Relaxed structures: Zr2N2O

In Zr2N2O, a fraction x of the Zr atoms was replaced by Ti. Every composition used one cell of 10 atoms with 4 of these sites, and the atoms and the lattice relaxed.

Zr3TiN4O2 (Amm2), relaxed in PBEsol (our DFT code) (doubtful: it relaxed to a cell whose proportions differ from the given one's by over 8%):
{"group": "Amm2", "cell": {"a": 5.558, "b": 5.56, "c": 10.754}, "sites": [["N", "8f", 0.2573, 0.2469, 0.2465], ["O", "2a", 0, 0, 0.4967], ["O", "2b", 0.5, 0, 0.0145], ["Ti", "2b", 0.5, 0, 0.1832], ["Zr", "2a", 0, 0, 0.3171], ["Zr", "2a", 0, 0, 0.6753], ["Zr", "2b", 0.5, 0, 0.827]]}

Zr3TiN4O2 (Amm2), relaxed in r2SCAN+D3(BJ)-ATM (our DFT code):
{"group": "Amm2", "cell": {"a": 5.575, "b": 5.577, "c": 10.787}, "sites": [["N", "8f", 0.2427, 0.2468, 0.2466], ["O", "2a", 0, 0, 0.0146], ["O", "2b", 0.5, 0, 0.4966], ["Ti", "2a", 0, 0, 0.183], ["Zr", "2a", 0, 0, 0.8272], ["Zr", "2b", 0.5, 0, 0.3173], ["Zr", "2b", 0.5, 0, 0.6748]]}

Zr3TiN4O2 (Amm2), relaxed in LDA (CP2K):
{"group": "Amm2", "cell": {"a": 5.509, "b": 5.511, "c": 10.716}, "sites": [["N", "8f", 0.2426, 0.2469, 0.2465], ["O", "2a", 0, 0, 0.0145], ["O", "2b", 0.5, 0, 0.4966], ["Ti", "2a", 0, 0, 0.1829], ["Zr", "2a", 0, 0, 0.8276], ["Zr", "2b", 0.5, 0, 0.3175], ["Zr", "2b", 0.5, 0, 0.6748]]}

ZrTiN2O (Fmm2), relaxed in r2SCAN (our DFT code):
{"group": "Fmm2", "cell": {"a": 5.5, "b": 5.501, "c": 10.519}, "sites": [["N", "8b", 0.25, 0.25, 0.2572], ["O", "4a", 0, 0, 0.9886], ["Ti", "4a", 0, 0, 0.8192], ["Zr", "4a", 0, 0, 0.1779]]}

ZrTiN2O (Fmm2), relaxed in PBEsol (our DFT code) (doubtful: it relaxed to a cell whose proportions differ from the given one's by over 8%):
{"group": "Fmm2", "cell": {"a": 5.476, "b": 5.477, "c": 10.468}, "sites": [["N", "8b", 0.25, 0.25, 0.2573], ["O", "4a", 0, 0, 0.9886], ["Ti", "4a", 0, 0, 0.8187], ["Zr", "4a", 0, 0, 0.178]]}

ZrTiN2O (Fmm2), relaxed in SCAN+rVV10 (VASP):
{"group": "Fmm2", "cell": {"a": 5.485, "b": 5.488, "c": 10.522}, "sites": [["N", "8b", 0.25, 0.25, 0.2571], ["O", "4a", 0, 0, 0.9889], ["Ti", "4a", 0, 0, 0.8193], ["Zr", "4a", 0, 0, 0.1775]]}

ZrTiN2O (Fmm2), relaxed in r2SCAN+D3(BJ)-ATM (our DFT code):
{"group": "Fmm2", "cell": {"a": 5.49, "b": 5.49, "c": 10.503}, "sites": [["N", "8b", 0.25, 0.25, 0.2572], ["O", "4a", 0, 0, 0.9886], ["Ti", "4a", 0, 0, 0.8192], ["Zr", "4a", 0, 0, 0.1778]]}

ZrTiN2O (Fmm2), relaxed in LDA (CP2K):
{"group": "Fmm2", "cell": {"a": 5.426, "b": 5.428, "c": 10.429}, "sites": [["N", "8b", 0.25, 0.25, 0.2574], ["O", "4a", 0, 0, 0.9888], ["Ti", "4a", 0, 0, 0.819], ["Zr", "4a", 0, 0, 0.1774]]}

ZrTi3N4O2 (Amm2), relaxed in PBEsol (our DFT code) (doubtful: it relaxed to a cell whose proportions differ from the given one's by over 8%):
{"group": "Amm2", "cell": {"a": 5.388, "b": 5.391, "c": 10.196}, "sites": [["N", "8f", 0.2572, 0.2463, 0.2461], ["O", "2a", 0, 0, 0.0149], ["O", "2b", 0.5, 0, 0.4969], ["Ti", "2a", 0, 0, 0.1873], ["Ti", "2b", 0.5, 0, 0.3156], ["Ti", "2b", 0.5, 0, 0.6763], ["Zr", "2a", 0, 0, 0.8248]]}

ZrTi3N4O2 (Amm2), relaxed in r2SCAN+D3(BJ)-ATM (our DFT code):
{"group": "Amm2", "cell": {"a": 5.397, "b": 5.4, "c": 10.233}, "sites": [["N", "8f", 0.2571, 0.2463, 0.2462], ["O", "2a", 0, 0, 0.0149], ["O", "2b", 0.5, 0, 0.4969], ["Ti", "2a", 0, 0, 0.1867], ["Ti", "2b", 0.5, 0, 0.3158], ["Ti", "2b", 0.5, 0, 0.6758], ["Zr", "2a", 0, 0, 0.8253]]}

ZrTi3N4O2 (Amm2), relaxed in LDA (CP2K):
{"group": "Amm2", "cell": {"a": 5.34, "b": 5.343, "c": 10.153}, "sites": [["N", "8f", 0.2572, 0.2464, 0.246], ["O", "2a", 0, 0, 0.0149], ["O", "2b", 0.5, 0, 0.4967], ["Ti", "2a", 0, 0, 0.1871], ["Ti", "2b", 0.5, 0, 0.3159], ["Ti", "2b", 0.5, 0, 0.6759], ["Zr", "2a", 0, 0, 0.8253]]}

Ti2N2O (Fmmm), relaxed in r2SCAN (our DFT code):
{"group": "Fmmm", "cell": {"a": 5.323, "b": 5.325, "c": 9.938}, "sites": [["N", "8f", 0.25, 0.25, 0.25], ["O", "4a", 0, 0, 0], ["Ti", "8i", 0, 0, 0.1818]]}

Ti2N2O (Fmmm), relaxed in PBEsol (our DFT code) (doubtful: it relaxed to a cell whose proportions differ from the given one's by over 8%):
{"group": "Fmmm", "cell": {"a": 5.309, "b": 5.311, "c": 9.876}, "sites": [["N", "8f", 0.25, 0.25, 0.25], ["O", "4a", 0, 0, 0], ["Ti", "8i", 0, 0, 0.1825]]}

Ti2N2O (Fmmm), relaxed in SCAN+rVV10 (VASP):
{"group": "Fmmm", "cell": {"a": 5.322, "b": 5.33, "c": 9.903}, "sites": [["N", "8f", 0.25, 0.25, 0.25], ["O", "4a", 0, 0, 0], ["Ti", "8i", 0, 0, 0.1823]]}

Ti2N2O (Fmmm), relaxed in r2SCAN+D3(BJ)-ATM (our DFT code):
{"group": "Fmmm", "cell": {"a": 5.315, "b": 5.316, "c": 9.916}, "sites": [["N", "8f", 0.25, 0.25, 0.25], ["O", "4a", 0, 0, 0], ["Ti", "8i", 0, 0, 0.1819]]}

Ti2N2O (Fmmm), relaxed in LDA (CP2K):
{"group": "Fmmm", "cell": {"a": 5.263, "b": 5.265, "c": 9.831}, "sites": [["N", "8f", 0.25, 0.25, 0.25], ["O", "4a", 0, 0, 0], ["Ti", "8i", 0, 0, 0.1822]]}
